Crystal record: Sr2PdNi3As4 (P-4m2)

The starting structure is a calculated one from the Alexandria database (agm004531568).

r2SCAN: meta-GGA DFT (our DFT code), gave the structure
PBEsol: plane-wave DFT (our DFT code), relaxed for itself
MACE-MPA-0: machine-learned potential, relaxed for itself
HSE06: hybrid DFT (our DFT code), relaxed for itself

Computing times, on virtual CPUs of a shared AMD EPYC server
Method | k-points | One run
r2SCAN (our DFT code) | 7×7×3 | 56 s on 1 CPU
r2SCAN (VASP) | 7×7×3 | not given
PBEsol (our DFT code) | 7×7×3 | 28 s on 1 CPU
mTASK (VASP) | 7×7×3 | not given
r2SCAN+rVV10 (our DFT code) | 7×7×3 | 47 s on 1 CPU
HSE06 (our DFT code) | 7×7×3 | 72 s on 6 CPUs
MACE-MPA-0 | n/a | under 1 s on 1 CPU
PBEsol+DMFT (w2dynamics) | 8×8×4 | not given
One run is the wall time to compute the 10-atom cell from scratch, at fixed geometry with those k-points, plus any analysis of its bands, orbitals and charges, which differs between methods. DMFT's k-points and times are for primitive cells, which can have fewer atoms, and one run covers its bands and all the iterations of its loop.

The properties listed below are for a state with no moment on Ni. HSE06 tends to make a metal's bands too wide and its moments too large, so a GGA is often nearer to measurement. The density of states is a broadened average over interpolated bands, and can be 20% or more from the value at the Fermi level itself.

The crystal is tetragonal (P-4m2). Its primitive cell in extended XYZ format, in Å:
10
Lattice="4.2859 0 0 0 4.2859 0 0 0 9.6957" pbc="T T T"
Ni 0 0 0
Ni 0 2.143 5.94
Ni 2.143 0 3.756
As 2.143 2.143 4.848
As 0 0 4.848
As 0 2.143 8.361
As 2.143 0 1.335
Sr 0 2.143 2.448
Sr 2.143 0 7.248
Pd 2.143 2.143 0

At 0 K, PBEsol finds no imaginary vibration at the zone centre.

Method | Formation energy (eV/atom) | Bulk modulus (GPa) | Density of states within 0.4 eV of E_F (states/eV per atom) | Shear modulus (GPa)
r2SCAN | −0.744 | n/a | 0.58 | n/a
PBEsol | −0.723 | 106 | 0.59 | 46
MACE-MPA-0 | −0.682 | 81 | n/a | 37
HSE06 | −0.744 | n/a | 0.43 | n/a